Crystal record: Mg2HfPt3 (P-3m1)

The starting structure is a calculated one from the Alexandria database (agm005707488).

Method
We optimised the atoms and lattice with plane-wave r2SCAN in our DFT code, keeping the symmetry. We then ran the hybrid HSE06 (our DFT code) on the result. For comparison we relaxed it with PBEsol (our DFT code) and the machine-learned potential SevenNet-l3i5.

Computing times, on virtual CPUs of a shared AMD EPYC server
Method | k-points | One run
r2SCAN (our DFT code) | 8×8×3 | 53 s on 1 CPU
r2SCAN (VASP) | 8×8×3 | not given
PBEsol (our DFT code) | 8×8×3 | 38 s on 1 CPU
mBEEF (VASP) | 8×8×3 | not given
r2SCAN+D3(BJ)-ATM (our DFT code) | 8×8×3 | 25 s on 1 CPU
HSE06 (our DFT code) | 8×8×3 | 51 s on 8 CPUs
SevenNet-l3i5 | n/a | under 1 s on 1 CPU
One run is the wall time to compute the 12-atom cell from scratch, at fixed geometry with those k-points, plus any analysis of its bands, orbitals and charges, which differs between methods.

HSE06 tends to make a metal's bands too wide and its moments too large, so a GGA is often nearer to measurement. The density of states is a broadened average over interpolated bands, and can be 20% or more from the value at the Fermi level itself.

Properties
Property | r2SCAN | HSE06 | PBEsol | SevenNet-l3i5
Formation energy (eV/atom) | −0.997 | n/a | −0.906 | −0.986
Volume per atom (Å³) | 16.64 | n/a | 16.43 | 17.18
Density of states within 0.4 eV of E_F (states/eV per atom) | 0.44 | 0.39 | 0.47 | n/a
Highest phonon at Γ (cm⁻¹) | n/a | n/a | 291 | 286

It has no band gap in r2SCAN. It has none in HSE06 either.

Stability
At 0 K, PBEsol finds almost no stiffness against one strain.

Structure
The crystal is trigonal (P-3m1). Its primitive cell in extended XYZ format, in Å:
12
Lattice="2.2793 -3.9478 0 2.2793 3.9478 0 0 0 11.0934" pbc="T T T"
Mg 0 0 0
Mg 0 0 5.547
Mg 2.279 -1.316 1.754
Mg 2.279 1.316 9.34
Hf 2.279 -1.316 7.424
Hf 2.279 1.316 3.669
Pt 0 0 2.783
Pt 0 0 8.31
Pt 2.279 -1.316 4.572
Pt 2.279 1.316 6.521
Pt 2.279 -1.316 10.12
Pt 2.279 1.316 0.974